Relaxed structures: MgZn4O5

The Mg and Zn atoms of MgZn4O5 were arranged in different patterns on the sites that they share. All patterns used one cell of 20 atoms with 10 of these sites, and the atoms and the lattice relaxed.

MgZn4O5 (P3m1), P3m1 order with 20% unlike pairs, relaxed in PBEsol (VASP):
{"group": "P3m1", "cell": {"a": 3.248, "c": 25.952}, "sites": [["Mg", "1b", "1/3", "2/3", 0.0775], ["Mg", "1b", "1/3", "2/3", 0.2766], ["O", "1a", 0, 0, 0.0996], ["O", "1a", 0, 0, 0.2988], ["O", "1a", 0, 0, 0.4992], ["O", "1a", 0, 0, 0.6997], ["O", "1a", 0, 0, 0.9002], ["O", "1b", "1/3", "2/3", 0.001], ["O", "1b", "1/3", "2/3", 0.2002], ["O", "1b", "1/3", "2/3", 0.3989], ["O", "1b", "1/3", "2/3", 0.5994], ["O", "1b", "1/3", "2/3", 0.8], ["Zn", "1a", 0, 0, 0.1756], ["Zn", "1a", 0, 0, 0.375], ["Zn", "1a", 0, 0, 0.5756], ["Zn", "1a", 0, 0, 0.7762], ["Zn", "1a", 0, 0, 0.9766], ["Zn", "1b", "1/3", "2/3", 0.4754], ["Zn", "1b", "1/3", "2/3", 0.6759], ["Zn", "1b", "1/3", "2/3", 0.8765]]}

MgZn4O5 (P3m1), P3m1 order with 10% unlike pairs, relaxed in PBEsol (VASP):
{"group": "P3m1", "cell": {"a": 3.247, "c": 25.975}, "sites": [["Mg", "1a", 0, 0, 0.3777], ["Mg", "1b", "1/3", "2/3", 0.278], ["O", "1a", 0, 0, 0.1009], ["O", "1a", 0, 0, 0.3015], ["O", "1a", 0, 0, 0.4997], ["O", "1a", 0, 0, 0.7001], ["O", "1a", 0, 0, 0.9005], ["O", "1b", "1/3", "2/3", 0.0007], ["O", "1b", "1/3", "2/3", 0.2017], ["O", "1b", "1/3", "2/3", 0.3996], ["O", "1b", "1/3", "2/3", 0.5999], ["O", "1b", "1/3", "2/3", 0.8003], ["Zn", "1a", 0, 0, 0.1772], ["Zn", "1a", 0, 0, 0.5761], ["Zn", "1a", 0, 0, 0.7765], ["Zn", "1a", 0, 0, 0.9769], ["Zn", "1b", "1/3", "2/3", 0.0771], ["Zn", "1b", "1/3", "2/3", 0.4758], ["Zn", "1b", "1/3", "2/3", 0.6763], ["Zn", "1b", "1/3", "2/3", 0.8767]]}
